Relaxed structures: In6N2P3Sb

In In6N2P3Sb, one P atom in 6 (site 3 of 3) was replaced by Ge or Se. All runs used one cell of 24 atoms, in which the atoms and the lattice relaxed.

In6N2P3Sb (Pm), relaxed in HSE06:
{"group": "Pm", "cell": {"a": 5.655, "b": 3.995, "c": 12.221, "beta": 90.31}, "sites": [["In", "1a", 0.5198, 0, 0.5294], ["In", "1a", 0.526, 0, 0.8284], ["In", "1a", 0.5753, 0, 0.1357], ["In", "1b", 0.0102, 0.5, 0.3517], ["In", "1b", 0.9432, 0.5, 0.674], ["In", "1b", 0.9453, 0.5, 0.979], ["N", "1a", 0.7446, 0, 0.6772], ["N", "1a", 0.753, 0, 0.977], ["P", "1a", 0.7405, 0, 0.3398], ["P", "1b", 0.2483, 0.5, 0.523], ["P", "1b", 0.2485, 0.5, 0.828], ["Sb", "1b", 0.2454, 0.5, 0.1569]]}

Ge substituting for P (site 3 of 3) in In6N2P3Sb (Pm), 1 in 6, relaxed in r2SCAN:
24
Lattice="5.7506 3.9424 -0.017 -5.7506 3.9424 0.017 -0.036 3.9424 12.3097" pbc="T T T"
N 1.455 1.971 0.262
In 0.319 3.932 0.282
In -5.432 3.953 0.299
N 1.417 5.914 0.36
P -1.411 3.939 2.125
P 4.339 3.946 2.108
In -3.004 5.914 2.099
In 2.736 5.914 2.141
N -4.278 5.914 3.923
In 0.326 3.937 4.008
N 1.475 5.914 3.987
In 0.326 7.89 4.008
P -1.433 3.959 5.839
In -3.029 5.914 5.761
In 2.759 5.914 5.797
P -1.433 7.868 5.839
In -0.152 3.962 7.963
In -0.152 7.865 7.963
Ge -4.259 5.914 8.145
P 1.47 5.914 8.124
Sb -1.419 7.807 10.4
Sb 4.331 7.963 10.383
In 2.429 5.914 10.613
In -3.49 5.914 10.685

Ge substituting for P (site 3 of 3) in In6N2P3Sb (Pm), 1 in 6, relaxed in PBEsol:
24
Lattice="5.7462 3.8966 -0.0185 -5.7462 3.8966 0.0185 -0.0392 3.8966 12.2827" pbc="T T T"
N 1.456 1.948 0.263
In -5.435 3.912 0.309
In 0.311 3.882 0.291
N 1.405 5.845 0.381
P -1.411 3.892 2.127
P 4.335 3.901 2.109
In -3.005 5.845 2.091
In 2.73 5.845 2.145
N -4.274 5.845 3.907
In 0.329 3.891 3.993
N 1.472 5.845 3.98
In 0.329 7.798 3.993
In -3.026 5.845 5.727
P -1.425 3.91 5.815
In 2.744 5.845 5.784
P -1.425 7.78 5.815
In -0.162 3.912 7.937
In -0.162 7.777 7.937
Ge -4.222 5.845 8.126
P 1.479 5.845 8.104
Sb -1.412 7.693 10.375
Sb 4.334 7.893 10.357
In 2.423 5.845 10.592
In -3.525 5.845 10.686

Ge substituting for P (site 3 of 3) in In6N2P3Sb (Pm), 1 in 6, relaxed in HSE06:
24
Lattice="5.7464 3.9302 -0.0174 -5.7464 3.9302 0.0174 -0.0369 3.9302 12.2836" pbc="T T T"
N 1.456 1.965 0.259
In -5.431 3.942 0.298
In 0.315 3.918 0.281
N 1.413 5.895 0.36
P -1.41 3.926 2.121
P 4.336 3.935 2.104
In -3.004 5.895 2.094
In 2.73 5.895 2.138
N -4.273 5.895 3.913
In 0.325 3.924 4.002
N 1.476 5.895 3.98
In 0.325 7.867 4.002
In -3.022 5.895 5.745
P -1.432 3.946 5.825
In 2.757 5.895 5.786
P -1.432 7.845 5.825
In -0.152 3.952 7.945
In -0.152 7.839 7.945
Ge -4.254 5.895 8.129
P 1.469 5.895 8.112
Sb -1.416 7.778 10.374
Sb 4.331 7.943 10.357
In 2.426 5.895 10.59
In -3.498 5.895 10.667

Se substituting for P (site 3 of 3) in In6N2P3Sb (Pm), 1 in 6, relaxed in r2SCAN:
24
Lattice="5.5969 4.0493 -0.0104 -5.5969 4.0493 0.0104 -0.0206 4.0493 12.4696" pbc="T T T"
N 1.355 2.025 0.271
In -5.277 4.045 0.302
In 0.32 4.054 0.291
N 1.38 6.074 0.384
P 4.186 4.046 2.137
P -1.411 4.053 2.147
In -2.967 6.074 2.089
In 2.643 6.074 2.208
In 0.319 4.051 4.03
N -4.197 6.074 3.96
N 1.398 6.074 4.043
In 0.319 8.096 4.03
In -2.869 6.074 5.671
In 2.638 6.074 5.85
P -1.4 4.03 5.928
P -1.4 8.118 5.928
In -0.144 4.146 8.079
In -0.144 8.002 8.079
Se -4.114 6.074 8.168
P 1.465 6.074 8.216
Sb 4.22 8.03 10.522
Sb -1.377 8.167 10.532
In 2.302 6.074 10.776
In -3.051 6.074 11.065

Se substituting for P (site 3 of 3) in In6N2P3Sb (Pm), 1 in 6, relaxed in PBEsol:
24
Lattice="5.5752 4.0193 -0.0128 -5.5752 4.0193 0.0128 -0.0258 4.0193 12.4154" pbc="T T T"
N 1.338 2.01 0.279
In -5.264 4.011 0.305
In 0.311 4.028 0.292
N 1.372 6.029 0.377
P -1.41 4.024 2.142
P 4.166 4.015 2.129
In -2.959 6.029 2.087
In 2.632 6.029 2.192
N -4.184 6.029 3.948
In 0.318 4.021 4.01
N 1.389 6.029 4.02
In 0.318 8.036 4.01
In -2.859 6.029 5.655
In 2.624 6.029 5.82
P -1.391 3.996 5.899
P -1.391 8.061 5.899
In -0.139 4.111 8.04
In -0.139 7.947 8.04
Se -4.076 6.029 8.161
P 1.472 6.029 8.184
Sb 4.203 7.955 10.468
Sb -1.372 8.122 10.48
In 2.258 6.029 10.731
In -3.052 6.029 11

Se substituting for P (site 3 of 3) in In6N2P3Sb (Pm), 1 in 6, relaxed in HSE06:
24
Lattice="5.5953 4.0376 -0.0098 -5.5953 4.0376 0.0098 -0.0191 4.0376 12.4453" pbc="T T T"
N 1.357 2.019 0.266
In -5.276 4.033 0.3
In 0.319 4.042 0.29
N 1.382 6.056 0.382
P -1.411 4.041 2.143
P 4.185 4.034 2.133
In -2.971 6.056 2.083
In 2.637 6.056 2.206
In 0.317 4.04 4.021
N -4.193 6.056 3.953
N 1.401 6.056 4.04
In 0.317 8.073 4.021
In -2.87 6.056 5.657
In 2.639 6.056 5.839
P -1.399 4.02 5.917
P -1.399 8.093 5.917
In -0.14 4.133 8.063
Se -4.113 6.056 8.149
In -0.14 7.98 8.063
P 1.465 6.056 8.203
Sb 4.221 8.008 10.501
Sb -1.375 8.143 10.51
In 2.308 6.056 10.757
In -3.045 6.056 11.05
